Trigonal Ga5AlN3Sb3 from first principles

This crystal was built from Ga5AlP3Sb3 (P3m1; itself made from GaSb by substitution) by replacing P by N.

How was it computed?
We optimised the atoms and lattice with plane-wave PBE in VASP, keeping the symmetry.

Computing times, on virtual CPUs of a shared server
Method | k-points | One run
PBE (VASP) | 7×7×1 | 2.9 min on 1 CPU
One run is the wall time to compute the 12-atom cell from scratch, at fixed geometry with those k-points, plus any analysis of its bands, orbitals and charges, which differs between methods.

An atom moved by 1.7 Å as the cell relaxed, so its bonds may not be those that it was built with. The cell's proportions changed by 52% as it relaxed. A machine-learned potential finds that this structure, once disturbed, distorts and gains at least 78 meV per atom.

Where are the atoms?
data_Ga5AlN3Sb3
_symmetry_space_group_name_H-M 'P3m1'
_symmetry_Int_Tables_number 156
_cell_length_a 3.311
_cell_length_b 3.311
_cell_length_c 24.978
_cell_angle_alpha 90
_cell_angle_beta 90
_cell_angle_gamma 120
loop_
_atom_site_label
_atom_site_fract_x
_atom_site_fract_y
_atom_site_fract_z
Al1 0.3333 0.6667 0.9559
N1 0.6667 0.3333 0.2651
N2 0.6667 0.3333 0.9615
N3 0.3333 0.6667 0.8713
Ga1 0.6667 0.3333 0.1872
Ga2 0.6667 0.3333 0.4965
Ga3 0.3333 0.6667 0.2929
Ga4 0.6667 0.3333 0.8714
Ga5 0.3333 0.6667 0.7183
Sb1 0.3333 0.6667 0.1062
Sb2 0.6667 0.3333 0.6218
Sb3 0.3333 0.6667 0.4019

Al has 4 N at 1.92 to 2.11 Å.

What does the calculation predict?
Property | PBE
Formation energy (eV/atom) | −0.102
Volume per atom (Å³) | 19.76

It has no band gap in PBE. mBJ in the program VASP has no result, as it failed a test of convergence. The machine-learned potential MACE-MPA-0 has no result, as it relaxes the crystal to another structure.